Relaxed structures: MgY4Rh5

In MgY4Rh5, one Y atom in 16 (14-fold site) was replaced by Ti or Hf. All runs used one cell of 40 atoms, in which the atoms and the lattice relaxed.

MgY4Rh5 (P4/mmm), relaxed in r2SCAN:
{"group": "P4/mmm", "cell": {"a": 3.363, "c": 16.714}, "sites": [["Mg", "1a", 0, 0, 0], ["Rh", "1d", 0.5, 0.5, 0.5], ["Rh", "2h", 0.5, 0.5, 0.0879], ["Rh", "2h", 0.5, 0.5, 0.2935], ["Y", "2g", 0, 0, 0.1875], ["Y", "2g", 0, 0, 0.3959]]}

MgY4Rh5 (P4/mmm), relaxed in PBEsol:
{"group": "P4/mmm", "cell": {"a": 3.338, "c": 16.527}, "sites": [["Mg", "1a", 0, 0, 0], ["Rh", "1d", 0.5, 0.5, 0.5], ["Rh", "2h", 0.5, 0.5, 0.0888], ["Rh", "2h", 0.5, 0.5, 0.2938], ["Y", "2g", 0, 0, 0.188], ["Y", "2g", 0, 0, 0.396]]}

MgY4Rh5 (P4/mmm), relaxed in HSE06:
{"group": "P4/mmm", "cell": {"a": 3.357, "c": 16.679}, "sites": [["Mg", "1a", 0, 0, 0], ["Rh", "1d", 0.5, 0.5, 0.5], ["Rh", "2h", 0.5, 0.5, 0.0886], ["Rh", "2h", 0.5, 0.5, 0.2936], ["Y", "2g", 0, 0, 0.1874], ["Y", "2g", 0, 0, 0.3959]]}

Ti substituting for Y (14-fold site) in MgY4Rh5 (P4/mmm), 1 in 16, relaxed in r2SCAN:
{"group": "I4mm", "cell": {"a": 6.696, "c": 33.253}, "sites": [["Mg", "2a", 0, 0, 0.0004], ["Mg", "2a", 0, 0, 0.5013], ["Mg", "4b", 0, 0.5, 0.001], ["Rh", "8c", 0.236, 0.236, 0.047], ["Rh", "8c", 0.2395, 0.2395, 0.1438], ["Rh", "8c", 0.2494, 0.2494, 0.749], ["Rh", "8c", 0.2497, 0.2497, 0.3534], ["Rh", "8c", 0.2498, 0.2498, 0.9574], ["Ti", "2a", 0, 0, 0.0917], ["Y", "2a", 0, 0, 0.196], ["Y", "2a", 0, 0, 0.3013], ["Y", "2a", 0, 0, 0.4066], ["Y", "2a", 0, 0, 0.5943], ["Y", "2a", 0, 0, 0.6966], ["Y", "2a", 0, 0, 0.8016], ["Y", "2a", 0, 0, 0.9064], ["Y", "4b", 0, 0.5, 0.0944], ["Y", "4b", 0, 0.5, 0.1971], ["Y", "4b", 0, 0.5, 0.3018], ["Y", "4b", 0, 0.5, 0.4067]]}

Ti substituting for Y (14-fold site) in MgY4Rh5 (P4/mmm), 1 in 16, relaxed in PBEsol:
{"group": "I4mm", "cell": {"a": 6.645, "c": 32.915}, "sites": [["Mg", "2a", 0, 0, 0.0003], ["Mg", "2a", 0, 0, 0.5014], ["Mg", "4b", 0, 0.5, 0.001], ["Rh", "8c", 0.2364, 0.2364, 0.0474], ["Rh", "8c", 0.2394, 0.2394, 0.144], ["Rh", "8c", 0.2492, 0.2492, 0.749], ["Rh", "8c", 0.2497, 0.2497, 0.3532], ["Rh", "8c", 0.2499, 0.2499, 0.9568], ["Ti", "2a", 0, 0, 0.0921], ["Y", "2a", 0, 0, 0.1963], ["Y", "2a", 0, 0, 0.3013], ["Y", "2a", 0, 0, 0.4065], ["Y", "2a", 0, 0, 0.5945], ["Y", "2a", 0, 0, 0.6965], ["Y", "2a", 0, 0, 0.8015], ["Y", "2a", 0, 0, 0.9062], ["Y", "4b", 0, 0.5, 0.0945], ["Y", "4b", 0, 0.5, 0.1971], ["Y", "4b", 0, 0.5, 0.3017], ["Y", "4b", 0, 0.5, 0.4065]]}

Ti substituting for Y (14-fold site) in MgY4Rh5 (P4/mmm), 1 in 16, relaxed in HSE06:
{"group": "I4mm", "cell": {"a": 6.682, "c": 33.182}, "sites": [["Mg", "2a", 0, 0, 0.0004], ["Mg", "2a", 0, 0, 0.5011], ["Mg", "4b", 0, 0.5, 0.0009], ["Rh", "8c", 0.2357, 0.2357, 0.0474], ["Rh", "8c", 0.24, 0.24, 0.1439], ["Rh", "8c", 0.2496, 0.2496, 0.749], ["Rh", "8c", 0.2497, 0.2497, 0.3533], ["Rh", "8c", 0.2497, 0.2497, 0.957], ["Ti", "2a", 0, 0, 0.0916], ["Y", "2a", 0, 0, 0.1959], ["Y", "2a", 0, 0, 0.3013], ["Y", "2a", 0, 0, 0.4066], ["Y", "2a", 0, 0, 0.5943], ["Y", "2a", 0, 0, 0.6968], ["Y", "2a", 0, 0, 0.8016], ["Y", "2a", 0, 0, 0.9064], ["Y", "4b", 0, 0.5, 0.0944], ["Y", "4b", 0, 0.5, 0.1971], ["Y", "4b", 0, 0.5, 0.3018], ["Y", "4b", 0, 0.5, 0.4066]]}

Hf substituting for Y (14-fold site) in MgY4Rh5 (P4/mmm), 1 in 16, relaxed in r2SCAN:
{"group": "I4mm", "cell": {"a": 6.712, "c": 33.313}, "sites": [["Hf", "2a", 0, 0, 0.0932], ["Mg", "2a", 0, 0, 0.0001], ["Mg", "2a", 0, 0, 0.5008], ["Mg", "4b", 0, 0.5, 0.0005], ["Rh", "8c", 0.2407, 0.2407, 0.0459], ["Rh", "8c", 0.2419, 0.2419, 0.1446], ["Rh", "8c", 0.2493, 0.2493, 0.7493], ["Rh", "8c", 0.2498, 0.2498, 0.3533], ["Rh", "8c", 0.2499, 0.2499, 0.9569], ["Y", "2a", 0, 0, 0.1973], ["Y", "2a", 0, 0, 0.3017], ["Y", "2a", 0, 0, 0.4065], ["Y", "2a", 0, 0, 0.5942], ["Y", "2a", 0, 0, 0.6971], ["Y", "2a", 0, 0, 0.8018], ["Y", "2a", 0, 0, 0.9063], ["Y", "4b", 0, 0.5, 0.0942], ["Y", "4b", 0, 0.5, 0.1974], ["Y", "4b", 0, 0.5, 0.3019], ["Y", "4b", 0, 0.5, 0.4065]]}

Hf substituting for Y (14-fold site) in MgY4Rh5 (P4/mmm), 1 in 16, relaxed in PBEsol:
{"group": "I4mm", "cell": {"a": 6.661, "c": 32.976}, "sites": [["Hf", "2a", 0, 0, 0.0935], ["Mg", "2a", 0, 0, 0.5008], ["Mg", "2a", 0, 0, 0], ["Mg", "4b", 0, 0.5, 0.0005], ["Rh", "8c", 0.2413, 0.2413, 0.0463], ["Rh", "8c", 0.2421, 0.2421, 0.1449], ["Rh", "8c", 0.2491, 0.2491, 0.7494], ["Rh", "8c", 0.2498, 0.2498, 0.3532], ["Rh", "8c", 0.2499, 0.2499, 0.9563], ["Y", "2a", 0, 0, 0.1975], ["Y", "2a", 0, 0, 0.3017], ["Y", "2a", 0, 0, 0.4063], ["Y", "2a", 0, 0, 0.5944], ["Y", "2a", 0, 0, 0.6971], ["Y", "2a", 0, 0, 0.8017], ["Y", "2a", 0, 0, 0.906], ["Y", "4b", 0, 0.5, 0.0944], ["Y", "4b", 0, 0.5, 0.1975], ["Y", "4b", 0, 0.5, 0.3018], ["Y", "4b", 0, 0.5, 0.4063]]}

Hf substituting for Y (14-fold site) in MgY4Rh5 (P4/mmm), 1 in 16, relaxed in HSE06:
{"group": "I4mm", "cell": {"a": 6.699, "c": 33.254}, "sites": [["Hf", "2a", 0, 0, 0.0932], ["Mg", "2a", 0, 0, 0.5006], ["Mg", "2a", 0, 0, 0], ["Mg", "4b", 0, 0.5, 0.0004], ["Rh", "8c", 0.241, 0.241, 0.0462], ["Rh", "8c", 0.2424, 0.2424, 0.1448], ["Rh", "8c", 0.2494, 0.2494, 0.7494], ["Rh", "8c", 0.2498, 0.2498, 0.3533], ["Rh", "8c", 0.2498, 0.2498, 0.9565], ["Y", "2a", 0, 0, 0.1973], ["Y", "2a", 0, 0, 0.3018], ["Y", "2a", 0, 0, 0.4064], ["Y", "2a", 0, 0, 0.5941], ["Y", "2a", 0, 0, 0.6973], ["Y", "2a", 0, 0, 0.8018], ["Y", "2a", 0, 0, 0.9062], ["Y", "4b", 0, 0.5, 0.0942], ["Y", "4b", 0, 0.5, 0.1975], ["Y", "4b", 0, 0.5, 0.3019], ["Y", "4b", 0, 0.5, 0.4064]]}
